Relaxed structures: BiTeCl

Sheets with different numbers of (0001) layers were taken from layered BiTeCl, stacked as in the bulk. Indices refer to the conventional cell of the ordered crystal (P63mc). Each sheet stands free in vacuum, and its atoms and in-plane lattice relaxed.

BiTeCl (P63mc), relaxed in r2SCAN+D3(BJ) (VASP):
{"group": "P6_3mc", "cell": {"a": 4.261, "c": 12.617}, "sites": [["Bi", "2b", "1/3", "2/3", 0.1374], ["Cl", "2a", 0, 0, 0.0052], ["Te", "2b", "1/3", "2/3", 0.7755]]}

A sheet of BiTeCl (P63mc), 1 layer, relaxed in r2SCAN+D3(BJ) (VASP):
3
Lattice="4.2565 0 0 -2.1282 3.6862 0 0 0 16.4473" pbc="T T F"
Te 2.128 1.229 6.521
Bi 0 2.457 8.286
Cl 0 0 9.901

A sheet of BiTeCl (P63mc), 2 layers, relaxed in r2SCAN+D3(BJ) (VASP):
6
Lattice="4.2662 0 0 -2.1331 3.6946 0 0 0 22.6734" pbc="T T F"
Te 2.133 1.232 6.459
Bi 0 2.463 8.216
Cl 0 0 9.815
Te 0 2.463 12.828
Bi 2.133 1.232 14.583
Cl 0 0 16.194

A sheet of BiTeCl (P63mc), 3 layers, relaxed in r2SCAN+D3(BJ) (VASP):
9
Lattice="4.2725 0 0 -2.1362 3.7001 0 0 0 28.8994" pbc="T T F"
Te 2.136 1.233 6.44
Bi 0 2.467 8.193
Cl 0 0 9.786
Te 0 2.467 12.765
Bi 2.136 1.233 14.513
Cl 0 0 16.107
Te 2.136 1.233 19.082
Bi 0 2.467 20.833
Cl 0 0 22.44
